Relaxed structures: PbBi2SnO6

In PbBi2SnO6, one Bi atom in 8 (site 2 of 2) was replaced by Ge, Zr or La. All runs used one cell of 40 atoms, in which the atoms and the lattice relaxed.

Ge substituting for Bi (site 2 of 2) in PbBi2SnO6 (R3), 1 in 8, relaxed in LDA (VASP):
{"group": "R3", "cell": {"a": 11.486, "c": 15.794}, "sites": [["Bi", "3a", 0, 0, 0.4952], ["Bi", "9b", 0.0031, 0.4975, 0.4778], ["Bi", "9b", 0.1655, 0.8312, 0.3442], ["Ge", "3a", 0, 0, 0.0363], ["O", "9b", 0.0028, 0.6498, 0.7606], ["O", "9b", 0.0053, 0.136, 0.1186], ["O", "9b", 0.0326, 0.8833, 0.9753], ["O", "9b", 0.0492, 0.3373, 0.6726], ["O", "9b", 0.1398, 0.4673, 0.1089], ["O", "9b", 0.1408, 0.1327, 0.6075], ["O", "9b", 0.1708, 0.0725, 0.7667], ["O", "9b", 0.1822, 0.7597, 0.9371], ["Pb", "3a", 0, 0, 0.2455], ["Pb", "9b", 0.1648, 0.8064, 0.5684], ["Sn", "3a", 0, 0, 0.6965], ["Sn", "9b", 0.0207, 0.4954, 0.7097]]}

Zr substituting for Bi (site 2 of 2) in PbBi2SnO6 (R3), 1 in 8, relaxed in LDA (VASP):
{"group": "R3", "cell": {"a": 11.776, "c": 15.049}, "sites": [["Bi", "3a", 0, 0, 0.4949], ["Bi", "9b", 0.1658, 0.8274, 0.3404], ["Bi", "9b", 0.1663, 0.8316, 0.832], ["O", "9b", 0.0016, 0.6456, 0.7726], ["O", "9b", 0.0046, 0.3516, 0.6265], ["O", "9b", 0.0054, 0.2054, 0.4475], ["O", "9b", 0.0076, 0.1518, 0.1188], ["O", "9b", 0.0495, 0.8809, 0.9629], ["O", "9b", 0.1327, 0.1287, 0.6091], ["O", "9b", 0.1629, 0.7234, 0.9488], ["O", "9b", 0.1712, 0.0471, 0.7696], ["Pb", "3a", 0, 0, 0.2538], ["Pb", "9b", 0.1668, 0.8208, 0.5667], ["Sn", "3a", 0, 0, 0.7062], ["Sn", "9b", 0.0117, 0.4924, 0.7166], ["Zr", "3a", 0, 0, 0.0261]]}

La substituting for Bi (site 2 of 2) in PbBi2SnO6 (R3), 1 in 8, relaxed in LDA (VASP) (doubtful):
{"group": "R3", "cell": {"a": 11.981, "c": 14.405}, "sites": [["Bi", "3a", 0, 0, 0.4934], ["Bi", "9b", 0.1613, 0.8271, 0.8365], ["Bi", "9b", 0.1714, 0.3433, 0.3232], ["La", "3a", 0, 0, 0.0307], ["O", "9b", 0.0002, 0.1943, 0.5518], ["O", "9b", 0.0114, 0.8781, 0.3754], ["O", "9b", 0.0184, 0.1526, 0.1968], ["O", "9b", 0.021, 0.8233, 0.7162], ["O", "9b", 0.0229, 0.3947, 0.3908], ["O", "9b", 0.0452, 0.6721, 0.2146], ["O", "9b", 0.1566, 0.7028, 0.7181], ["O", "9b", 0.1665, 0.0242, 0.903], ["Pb", "3a", 0, 0, 0.787], ["Pb", "9b", 0.1635, 0.3415, 0.0896], ["Sn", "3a", 0, 0, 0.275], ["Sn", "9b", 0.0036, 0.5043, 0.2835]]}
